Crystal record: LuAgTeSe (P2/m)

LuAgTeSe was modelled from YAgSe2 (P-3m1) by replacing 50% of the Se by Te in an ordered pattern, then replacing Y by Lu.

We optimised the atoms and lattice with plane-wave r2SCAN in VASP, keeping the symmetry. We then ran the hybrid HSE06 (VASP) on the result. For comparison we relaxed it with PBEsol (VASP).

Computing times, on virtual CPUs of a shared AMD EPYC server
Method | k-points | One run
r2SCAN (VASP) | 6×9×6 | not given
r2SCAN (GPAW) | 6×9×6 | 10 min on 8 CPUs
PBEsol (VASP) | 6×9×6 | not given
SCAN+rVV10 (VASP) | 6×9×6 | not given
HSEsol (VASP) | 3×5×3 | not given
HSE06 (VASP) | 3×5×3 | not given
One run is the wall time to compute the 8-atom cell from scratch, at fixed geometry with those k-points, plus any analysis of its bands, orbitals and charges, which differs between methods.

A machine-learned potential finds that this structure, once disturbed, distorts and gains at least 11 meV per atom. Spin-orbit coupling is left out of the properties listed below, though the crystal holds Te.

data_LuAgTeSe
_symmetry_space_group_name_H-M 'P2/m'
_symmetry_Int_Tables_number 10
_cell_length_a 6.926
_cell_length_b 4.197
_cell_length_c 7.171
_cell_angle_alpha 90
_cell_angle_beta 92.78
_cell_angle_gamma 90
loop_
_atom_site_label
_atom_site_fract_x
_atom_site_fract_y
_atom_site_fract_z
Se1 0.2851 0 0.3229
Te1 0.7663 0.5 0.1737
Lu1 0.5 0 0
Lu2 0.5 0.5 0.5
Ag1 0 0 0
Ag2 0 0.5 0.5

Band gap (eV): r2SCAN gives 0.95, HSE06 gives 1.37, PBEsol gives 0.32
Formation energy (eV/atom): r2SCAN gives −1.163, PBEsol gives −0.959
Volume per atom (Å³): r2SCAN gives 26.02, PBEsol gives 24.68
Harmonic-mean electron mass (m_e): PBEsol gives 0.247
Harmonic-mean hole mass (m_e): r2SCAN gives 0.24, PBEsol gives 0.15

In r2SCAN the gap is indirect; the valence edge is mainly Te p and Ag d; the conduction edge is mainly Lu d and Ag s.

At 0 K, the machine-learned potential PET-MAD-S 1.6 finds it unstable, with imaginary vibration at the zone centre (down to 30i cm⁻¹).